Computed properties of Hf2ZrNbN4 (P3m1)

Hf2ZrNbN4 was modelled from Hf2TaNbN4 (P3m1; itself made from NbN by substitution) by replacing Ta by Zr.

r2SCAN: meta-GGA DFT (our DFT code), gave the structure
PBEsol: plane-wave DFT (our DFT code), relaxed for itself
MACE-MPA-0: machine-learned potential, relaxed for itself

Computing times, on virtual CPUs of a shared AMD EPYC server
Method | k-points | One run
r2SCAN (our DFT code) | 15×15×4 | 1.8 min on 1 CPU
PBEsol (our DFT code) | 15×15×4 | 58 s on 1 CPU
r2SCAN+rVV10 (VASP) | 15×15×4 | not given
OFR2 (VASP) | 15×15×4 | not given
HSE06 (our DFT code) | 12×12×3 | 45 s on 6 CPUs
MACE-MPA-0 | n/a | under 1 s on 1 CPU
PBEsol+DMFT (w2dynamics) | 16×16×4 | not given
One run is the wall time to compute the 8-atom cell from scratch, at fixed geometry with those k-points, plus any analysis of its bands, orbitals and charges, which differs between methods. DMFT's k-points and times are for primitive cells, which can have fewer atoms, and one run covers its bands and all the iterations of its loop.

The resistivity is only the part that phonons cause in a perfect, ordered crystal, by the Boltzmann equation with harmonic phonons and no thermal expansion. In tests, half of 74 compounds measured 1.1 to 2 times r2SCAN's value, or 1.2 to 2.1 times PBEsol's, in part from their defects. A quarter measured more, carbides often several times as much, and a few about a third less than was computed. Spin-orbit coupling is left out, and can matter with Hf: in tests with Ta, W, Re, Ir and Pt, leaving it out put the resistivity 4 to 36% low. The mean over directions is the inverse of the mean conductivity, and is near a polycrystal's value.

Property | r2SCAN | PBEsol | MACE-MPA-0
Formation energy (eV/atom) | −1.708 | −1.704 | −1.603
Volume per atom (Å³) | 11.46 | 11.24 | 11.52
Resistivity from phonons at 300 K (mean over directions), in μΩ cm | 56.6 | 35.3 | n/a
Bulk modulus (GPa) | n/a | 288 | 288

It has no band gap in r2SCAN, and the states at the Fermi level are mainly Hf d and Zr d. It has none in HSE06 either. Dynamical mean-field theory (PBEsol+DMFT in w2dynamics; U = 3.1 eV and J = 0.48 eV on Nb d; a static U of 6 eV on N p) describes the paramagnet at 600 K. Such results depend on U and J, and some true Mott insulators stay metals. The paramagnet is a Fermi liquid. It has a mass enhancement of 1.0 and no large unscreened d moment.

At 0 K, r2SCAN finds no imaginary vibration in a supercell of 400 atoms.

The crystal is trigonal (P3m1). Its primitive cell in POSCAR format:
Hf2ZrNbN4
1.0
3.1058 0 0
-1.5529 2.6897 0
0 0 10.9771
N Nb Hf Zr
4 1 2 1
Direct
0.3333 0.6667 0.252
0.3333 0.6667 0.0007
0.3333 0.6667 0.7539
0.3333 0.6667 0.4937
0 0 0.3741
0.6667 0.3333 0.1232
0 0 0.876
0.6667 0.3333 0.6265